Relaxed structures: Ba4Hf3ZrO10S2

Biaxial strain was applied to Ba4Hf3ZrO10S2 in the (001) plane. Positive strain is tensile. The atoms and the rest of the lattice relaxed, so that the only stress is the imposed one.

Ba4Hf3ZrO10S2 (P4mm), relaxed in PBE (VASP):
{"group": "P4mm", "cell": {"a": 5.959, "c": 9.348}, "sites": [["Ba", "2c", 0, 0.5, 0.4808], ["Ba", "2c", 0, 0.5, 0.978], ["Hf", "1a", 0, 0, 0.768], ["Hf", "1b", 0.5, 0.5, 0.2696], ["Hf", "1b", 0.5, 0.5, 0.7287], ["O", "1a", 0, 0, 0.0002], ["O", "1b", 0.5, 0.5, 0.504], ["O", "4d", 0.2503, 0.2503, 0.2601], ["O", "4d", 0.2509, 0.2509, 0.7584], ["S", "1a", 0, 0, 0.5049], ["S", "1b", 0.5, 0.5, 0.0049], ["Zr", "1a", 0, 0, 0.2284]]}

Ba4Hf3ZrO10S2 (P4mm), -1% biaxial strain in the (001) plane, relaxed in PBE (VASP):
{"group": "P4mm", "cell": {"a": 5.899, "c": 9.422}, "sites": [["Ba", "2c", 0, 0.5, 0.4781], ["Ba", "2c", 0, 0.5, 0.9751], ["Hf", "1a", 0, 0, 0.767], ["Hf", "1b", 0.5, 0.5, 0.2685], ["Hf", "1b", 0.5, 0.5, 0.7271], ["O", "1a", 0, 0, 0.0007], ["O", "1b", 0.5, 0.5, 0.5048], ["O", "4d", 0.2499, 0.2499, 0.2617], ["O", "4d", 0.2512, 0.2512, 0.7599], ["S", "1a", 0, 0, 0.506], ["S", "1b", 0.5, 0.5, 0.0061], ["Zr", "1a", 0, 0, 0.2269]]}

Ba4Hf3ZrO10S2 (P4mm), +1% biaxial strain in the (001) plane, relaxed in PBE (VASP):
{"group": "P4mm", "cell": {"a": 6.019, "c": 9.291}, "sites": [["Ba", "2c", 0, 0.5, 0.4824], ["Ba", "2c", 0, 0.5, 0.9798], ["Hf", "1a", 0, 0, 0.7685], ["Hf", "1b", 0.5, 0.5, 0.2701], ["Hf", "1b", 0.5, 0.5, 0.7296], ["O", "1a", 0, 0, 0], ["O", "1b", 0.5, 0.5, 0.5036], ["O", "4d", 0.2506, 0.2506, 0.259], ["O", "4d", 0.2507, 0.2507, 0.7575], ["S", "1a", 0, 0, 0.5042], ["S", "1b", 0.5, 0.5, 0.0042], ["Zr", "1a", 0, 0, 0.2293]]}

Ba4Hf3ZrO10S2 (P4mm), +2% biaxial strain in the (001) plane, relaxed in PBE (VASP):
{"group": "P4mm", "cell": {"a": 6.078, "c": 9.243}, "sites": [["Ba", "2c", 0, 0.5, 0.4828], ["Ba", "2c", 0, 0.5, 0.9804], ["Hf", "1a", 0, 0, 0.7688], ["Hf", "1b", 0.5, 0.5, 0.2704], ["Hf", "1b", 0.5, 0.5, 0.7303], ["O", "1a", 0, 0, 0], ["O", "1b", 0.5, 0.5, 0.5035], ["O", "4d", 0.2506, 0.2506, 0.7571], ["O", "4d", 0.2509, 0.2509, 0.2586], ["S", "1a", 0, 0, 0.5039], ["S", "1b", 0.5, 0.5, 0.0038], ["Zr", "1a", 0, 0, 0.23]]}

Ba4Hf3ZrO10S2 (P4mm), +2% biaxial strain in the (001) plane, other dimensions held, relaxed in PBE (VASP):
{"group": "P4mm", "cell": {"a": 6.078, "c": 9.349}, "sites": [["Ba", "2c", 0, 0.5, 0.4777], ["Ba", "2c", 0, 0.5, 0.9749], ["Hf", "1a", 0, 0, 0.7685], ["Hf", "1b", 0.5, 0.5, 0.2699], ["Hf", "1b", 0.5, 0.5, 0.7298], ["O", "1a", 0, 0, 0.0011], ["O", "1b", 0.5, 0.5, 0.5049], ["O", "4d", 0.2507, 0.2507, 0.7592], ["O", "4d", 0.2507, 0.2507, 0.2609], ["S", "1a", 0, 0, 0.5052], ["S", "1b", 0.5, 0.5, 0.0052], ["Zr", "1a", 0, 0, 0.2297]]}
